Relaxed structures: InGa3P4

Films of InGa3P4 with (11-20) faces were cut to different thicknesses. Each has the bulk's composition, and bare surfaces. The in-plane lattice was held at the bulk's, and all atoms relaxed.

The (11-20) surface of InGa3P4 (P3m1), 4.0 Å film, relaxed in PBE:
16
Lattice="13.0892 0 0 0 6.8588 0 0 0 14.9798" pbc="T T F"
P 10.91 5.699 6.136
P 0.95 3.494 6.405
P 7.367 3.506 6.364
P 4.171 5.589 6.396
Ga 13.016 5.466 7.103
Ga 3.123 3.679 7.202
In 9.749 3.726 7.169
Ga 6.343 5.419 7.206
Ga 3.123 0.249 7.777
In 9.749 0.297 7.811
Ga 6.343 1.99 7.773
Ga 13.016 2.037 7.877
P 0.95 0.065 8.574
P 7.367 0.077 8.616
P 4.171 2.16 8.584
P 10.91 2.27 8.844

The (11-20) surface of InGa3P4 (P3m1), 5.9 Å film, relaxed in PBE:
24
Lattice="13.0892 0 0 0 6.8588 0 0 0 16.9596" pbc="T T F"
P 10.85 5.916 6.159
P 7.225 3.29 6.336
P 0.901 3.319 6.373
P 4.087 5.814 6.376
In 9.68 3.761 6.7
Ga 3.119 3.759 6.909
Ga 6.301 5.354 6.913
Ga 13.003 5.383 6.863
P 0.923 0.003 8.48
P 4.145 2.252 8.48
Ga 6.594 2.338 8.48
P 10.866 2.333 8.48
Ga 0.206 2.354 8.48
Ga 3.367 6.779 8.48
P 7.358 6.849 8.48
In 10.008 6.782 8.48
Ga 6.301 5.354 10.047
Ga 3.119 3.759 10.051
Ga 13.003 5.383 10.097
In 9.68 3.761 10.259
P 0.901 3.319 10.587
P 7.225 3.29 10.624
P 4.087 5.814 10.584
P 10.85 5.916 10.801

The (11-20) surface of InGa3P4 (P3m1), 7.9 Å film, relaxed in PBE:
32
Lattice="13.0892 0 0 0 6.8588 0 0 0 18.9394" pbc="T T F"
P 10.857 5.864 6.076
P 7.211 3.336 6.357
P 0.898 3.352 6.418
P 4.072 5.776 6.408
In 9.659 3.777 6.782
Ga 12.969 5.386 6.941
Ga 3.091 3.764 7.04
Ga 6.262 5.354 7.031
In 9.927 6.823 8.278
Ga 0.149 2.308 8.421
Ga 6.554 2.303 8.41
Ga 3.324 6.823 8.412
P 0.903 0.004 8.492
P 7.328 0.001 8.499
P 4.127 2.253 8.521
P 10.837 2.32 8.484
P 0.903 3.434 10.447
P 7.328 3.43 10.44
P 4.127 5.682 10.419
Ga 3.324 3.393 10.527
Ga 0.149 5.738 10.518
Ga 6.554 5.732 10.529
P 10.837 5.75 10.456
In 9.927 3.393 10.661
Ga 3.091 0.334 11.9
Ga 6.262 1.925 11.909
Ga 12.969 1.957 11.999
In 9.659 0.348 12.157
P 4.072 2.346 12.531
P 0.898 6.782 12.522
P 7.211 6.766 12.582
P 10.857 2.435 12.863

The (11-20) surface of InGa3P4 (P3m1), 9.9 Å film, relaxed in PBE:
40
Lattice="13.0892 0 0 0 6.8588 0 0 0 20.9192" pbc="T T F"
P 10.847 5.888 6.075
P 0.888 3.346 6.427
P 7.183 3.332 6.372
P 4.052 5.792 6.436
In 9.639 3.79 6.708
Ga 12.953 5.378 6.938
Ga 3.075 3.774 7.038
Ga 6.241 5.353 7.031
In 9.919 6.814 8.302
Ga 0.151 2.312 8.444
Ga 6.534 2.311 8.445
P 10.84 2.306 8.368
P 0.894 0.007 8.492
P 7.319 0.013 8.487
P 4.115 2.244 8.508
Ga 3.312 6.817 8.461
P 0.903 3.411 10.46
Ga 3.321 3.418 10.46
P 7.286 3.41 10.46
In 9.872 3.393 10.46
Ga 0.119 5.704 10.46
P 4.105 5.715 10.46
Ga 6.531 5.713 10.46
P 10.816 5.75 10.46
P 0.894 0.007 12.427
P 7.319 0.013 12.433
P 4.115 2.244 12.411
Ga 0.151 2.312 12.475
Ga 6.534 2.311 12.474
Ga 3.312 6.817 12.458
P 10.84 2.306 12.551
In 9.919 6.814 12.617
Ga 3.075 3.774 13.881
Ga 6.241 5.353 13.888
Ga 12.953 5.378 13.982
In 9.639 3.79 14.211
P 0.888 3.346 14.493
P 7.183 3.332 14.547
P 4.052 5.792 14.483
P 10.847 5.888 14.844
